Relaxed structures: SiC

In SiC, one C atom in 16 (site 1 of 2) was replaced by B, N or P. All runs used one cell of 32 atoms, in which the atoms and the lattice relaxed.

B substituting for C (site 1 of 2) in SiC (P63mc), 1 in 16, relaxed in PBEsol (VASP):
{"group": "P3m1", "cell": {"a": 6.174, "c": 10.172}, "sites": [["B", "1a", 0, 0, 0.7534], ["C", "1b", "1/3", "2/3", 0.2503], ["C", "1c", "2/3", "1/3", 0.0002], ["C", "1c", "2/3", "1/3", 0.501], ["C", "3d", 0.168, 0.3359, 0.4978], ["C", "3d", 0.1681, 0.3361, 0.0039], ["C", "3d", 0.3338, 0.1669, 0.2501], ["C", "3d", 0.5, 0.0001, 0.7506], ["Si", "1a", 0, 0, 0.9439], ["Si", "1b", "1/3", "2/3", 0.4343], ["Si", "1c", "2/3", "1/3", 0.1873], ["Si", "1c", "2/3", "1/3", 0.6877], ["Si", "3d", 0.0012, 0.5006, 0.9387], ["Si", "3d", 0.1673, 0.3347, 0.1888], ["Si", "3d", 0.1698, 0.3397, 0.6832], ["Si", "3d", 0.3339, 0.167, 0.4369]]}

N substituting for C (site 1 of 2) in SiC (P63mc), 1 in 16, relaxed in PBEsol (VASP):
{"group": "P3m1", "cell": {"a": 6.155, "c": 10.038}, "sites": [["C", "1b", "1/3", "2/3", 0.2497], ["C", "1c", "2/3", "1/3", 0.0007], ["C", "1c", "2/3", "1/3", 0.4999], ["C", "3d", 0.1655, 0.3309, 0.5014], ["C", "3d", 0.1662, 0.3325, 0.9983], ["C", "3d", 0.3332, 0.1666, 0.2495], ["C", "3d", 0.5009, 0.0019, 0.7505], ["N", "1a", 0, 0, 0.7503], ["Si", "1a", 0, 0, 0.9399], ["Si", "1b", "1/3", "2/3", 0.44], ["Si", "1c", "2/3", "1/3", 0.1884], ["Si", "1c", "2/3", "1/3", 0.6866], ["Si", "3d", 0.1663, 0.3325, 0.1878], ["Si", "3d", 0.1698, 0.3397, 0.687], ["Si", "3d", 0.3332, 0.1666, 0.4376], ["Si", "3d", 0.5006, 0.0013, 0.9387]]}

P substituting for C (site 1 of 2) in SiC (P63mc), 1 in 16, relaxed in PBEsol (VASP):
{"group": "P3m1", "cell": {"a": 6.232, "c": 10.211}, "sites": [["C", "1b", "1/3", "2/3", 0.2501], ["C", "1c", "2/3", "1/3", 0.001], ["C", "1c", "2/3", "1/3", 0.501], ["C", "3d", 0.1676, 0.3353, 0.4945], ["C", "3d", 0.1689, 0.3379, 0.0052], ["C", "3d", 0.3343, 0.1671, 0.25], ["C", "3d", 0.502, 0.0041, 0.7519], ["P", "1a", 0, 0, 0.7476], ["Si", "1a", 0, 0, 0.9609], ["Si", "1b", "1/3", "2/3", 0.4341], ["Si", "1c", "2/3", "1/3", 0.1881], ["Si", "1c", "2/3", "1/3", 0.688], ["Si", "3d", 0.1678, 0.3356, 0.191], ["Si", "3d", 0.1887, 0.3775, 0.6767], ["Si", "3d", 0.3333, 0.1667, 0.4368], ["Si", "3d", 0.5001, 0.0003, 0.9397]]}
